Relaxed structures: Ta3Sb

In Ta3Sb, one Sb atom in 8 was replaced by Si or Pb. All runs used one cell of 32 atoms, in which the atoms and the lattice relaxed.

Pb substituting for Sb in Ta3Sb (Pm-3n), 1 in 8, relaxed in PBE (VASP):
{"group": "Im-3", "cell": {"a": 10.617}, "sites": [["Pb", "2a", 0, 0, 0], ["Sb", "6b", 0, 0, 0.5], ["Sb", "8c", 0.25, 0.25, 0.25], ["Ta", "24g", 0, 0.25, 0.3747], ["Ta", "24g", 0, 0.2528, 0.1254]]}
